Relaxed structures: Cd2ZnSe2Te

In Cd2ZnSe2Te, every Cd atom was replaced by Be, Mg or Hg. Each began in the structure of Cd2ZnSe2Te, and the atoms and the lattice relaxed within its symmetry.

Cd2ZnSe2Te (I-4m2), relaxed in r2SCAN (our DFT code):
{"group": "I-4m2", "cell": {"a": 4.318, "c": 18.416}, "sites": [["Cd", "4e", 0, 0, 0.3465], ["Se", "4f", 0, 0.5, 0.069], ["Te", "2d", 0, 0.5, 0.75], ["Zn", "2a", 0, 0, 0]]}

Cd2ZnSe2Te (I-4m2), relaxed in r2SCAN+SOC (our DFT code):
{"group": "I-4m2", "cell": {"a": 4.317, "c": 18.418}, "sites": [["Cd", "4e", 0, 0, 0.3465], ["Se", "4f", 0, 0.5, 0.0691], ["Te", "2d", 0, 0.5, 0.75], ["Zn", "2a", 0, 0, 0]]}

Be2ZnSe2Te (I-4m2), relaxed in r2SCAN (our DFT code):
{"group": "I-4m2", "cell": {"a": 3.882, "c": 16.556}, "sites": [["Be", "4e", 0, 0, 0.3376], ["Se", "4f", 0, 0.5, 0.0894], ["Te", "2d", 0, 0.5, 0.75], ["Zn", "2a", 0, 0, 0]]}

Be2ZnSe2Te (I-4m2), relaxed in r2SCAN+SOC (our DFT code):
{"group": "I-4m2", "cell": {"a": 3.882, "c": 16.557}, "sites": [["Be", "4e", 0, 0, 0.3376], ["Se", "4f", 0, 0.5, 0.0894], ["Te", "2d", 0, 0.5, 0.75], ["Zn", "2a", 0, 0, 0]]}

Be2ZnSe2Te (I-4m2), relaxed in HSE06 (VASP):
{"group": "I-4m2", "cell": {"a": 3.874, "c": 16.577}, "sites": [["Be", "4e", 0, 0, 0.337], ["Se", "4f", 0, 0.5, 0.0906], ["Te", "2d", 0, 0.5, 0.75], ["Zn", "2a", 0, 0, 0]]}

Mg2ZnSe2Te (I-4m2), relaxed in r2SCAN (our DFT code):
{"group": "I-4m2", "cell": {"a": 4.254, "c": 18.122}, "sites": [["Mg", "4e", 0, 0, 0.3461], ["Se", "4f", 0, 0.5, 0.0728], ["Te", "2d", 0, 0.5, 0.75], ["Zn", "2a", 0, 0, 0]]}

Mg2ZnSe2Te (I-4m2), relaxed in r2SCAN+SOC (our DFT code):
{"group": "I-4m2", "cell": {"a": 4.253, "c": 18.124}, "sites": [["Mg", "4e", 0, 0, 0.3462], ["Se", "4f", 0, 0.5, 0.0728], ["Te", "2d", 0, 0.5, 0.75], ["Zn", "2a", 0, 0, 0]]}

Hg2ZnSe2Te (I-4m2), relaxed in r2SCAN (our DFT code):
{"group": "I-4m2", "cell": {"a": 4.329, "c": 18.517}, "sites": [["Hg", "4e", 0, 0, 0.3462], ["Se", "4f", 0, 0.5, 0.0679], ["Te", "2d", 0, 0.5, 0.75], ["Zn", "2a", 0, 0, 0]]}

Hg2ZnSe2Te (I-4m2), relaxed in r2SCAN+SOC (our DFT code):
{"group": "I-4m2", "cell": {"a": 4.321, "c": 18.45}, "sites": [["Hg", "4e", 0, 0, 0.346], ["Se", "4f", 0, 0.5, 0.0684], ["Te", "2d", 0, 0.5, 0.75], ["Zn", "2a", 0, 0, 0]]}

Hg2ZnSe2Te (I-4m2), relaxed in HSE06 (VASP):
{"group": "I-4m2", "cell": {"a": 4.341, "c": 18.473}, "sites": [["Hg", "4e", 0, 0, 0.3453], ["Se", "4f", 0, 0.5, 0.0691], ["Te", "2d", 0, 0.5, 0.75], ["Zn", "2a", 0, 0, 0]]}

Mg2ZnSe2Te (I-4m2), held on the lattice of Cd2ZnSe2Te, relaxed in r2SCAN (our DFT code):
{"group": "I-4m2", "cell": {"a": 4.318, "c": 18.416}, "sites": [["Mg", "4e", 0, 0, 0.346], ["Se", "4f", 0, 0.5, 0.0728], ["Te", "2d", 0, 0.5, 0.75], ["Zn", "2a", 0, 0, 0]]}

Mg2ZnSe2Te (I-4m2), held on the lattice of Cd2ZnSe2Te, relaxed in PBEsol (our DFT code):
{"group": "I-4m2", "cell": {"a": 4.284, "c": 18.247}, "sites": [["Mg", "4e", 0, 0, 0.3463], ["Se", "4f", 0, 0.5, 0.0721], ["Te", "2d", 0, 0.5, 0.75], ["Zn", "2a", 0, 0, 0]]}

Mg2ZnSe2Te (I-4m2), held on the lattice of Cd2ZnSe2Te, relaxed in r2SCAN+SOC (our DFT code):
{"group": "I-4m2", "cell": {"a": 4.317, "c": 18.417}, "sites": [["Mg", "4e", 0, 0, 0.346], ["Se", "4f", 0, 0.5, 0.0728], ["Te", "2d", 0, 0.5, 0.75], ["Zn", "2a", 0, 0, 0]]}

Mg2ZnSe2Te (I-4m2), held on the lattice of Cd2ZnSe2Te, relaxed in HSE06 (VASP):
{"group": "I-4m2", "cell": {"a": 4.328, "c": 18.48}, "sites": [["Mg", "4e", 0, 0, 0.3455], ["Se", "4f", 0, 0.5, 0.0736], ["Te", "2d", 0, 0.5, 0.75], ["Zn", "2a", 0, 0, 0]]}
